Trigonal IrRh2Al3 from first principles

This crystal was modelled from IrAl (Pm-3m) by replacing 66.7% of the Ir by Rh in an ordered pattern.

Structure relaxed by PBE in the program VASP. Relaxed separately: the machine-learned potential MACE-MPA-0.

Computing times, on virtual CPUs of a shared server
Method | k-points | One run
PBE (VASP) | 9×9×7 | 71 s on 1 CPU
MACE-MPA-0 | n/a | under 1 s on 1 CPU
One run is the wall time to compute the 6-atom cell from scratch, at fixed geometry with those k-points, plus any analysis of its bands, orbitals and charges, which differs between methods.

The plasma energy is the unscreened one, from the bands' slopes on the Fermi surface, which was sampled on a fine grid of its own, and not on the k-mesh. It is not the plasmon's energy, which is shifted by transitions between bands. Among metals that have been measured, Drude fits to optical data mostly come within 10% of such values for simple and noble metals. They are up to about 40% lower for transition metals and their compounds, and lower still for strongly correlated ones. The mean over directions is a root mean square. Spin-orbit coupling can matter with Ir: in tests on metals with 5d elements, it lowered the plasma energy by 5% typically and 17% at most. The product ρλ of resistivity and mean free path follows from the Fermi surface alone, which was sampled on a fine grid of its own, and not on the k-mesh. It assumes one mean free path λ for all electrons, and gives neither ρ nor λ by itself. The smaller it is, the less resistivity a thin film's or wire's surfaces add. As a guide to real films it is rough: among metals that have been measured, fits to resistivity against thickness match it for some, and are larger for most, at times tenfold. The mean over directions is a harmonic one. Spin-orbit coupling can matter with Ir: in tests on W and Pt, it raised ρλ by 10 to 25%.

data_IrRh2Al3
_symmetry_space_group_name_H-M 'P-3m1'
_symmetry_Int_Tables_number 164
_cell_length_a 4.251
_cell_length_b 4.251
_cell_length_c 5.21
_cell_angle_alpha 90
_cell_angle_beta 90
_cell_angle_gamma 120
loop_
_atom_site_label
_atom_site_fract_x
_atom_site_fract_y
_atom_site_fract_z
Al1 0 0 0
Al2 0.6667 0.3333 0.3329
Rh1 0.3333 0.6667 0.1661
Ir1 0 0 0.5

Property | Method and value
Formation energy (eV/atom) | PBE gives −1.039, MACE-MPA-0 gives −1.057
Volume per atom (Å³) | PBE gives 13.59, MACE-MPA-0 gives 13.57
Drude plasma energy (mean over directions), in eV | PBE gives 4.69
Resistivity times mean free path, ρλ (mean over directions), in 10⁻¹⁶ Ω m² | PBE gives 16.8

It has no band gap in PBE, and the states at the Fermi level are mainly Rh d and Ir d.

At 0 K, PBE finds no imaginary vibration at the zone centre. Its PBE energy of mixing from IrAl and RhAl in the Pm-3m structure is −4 meV/atom.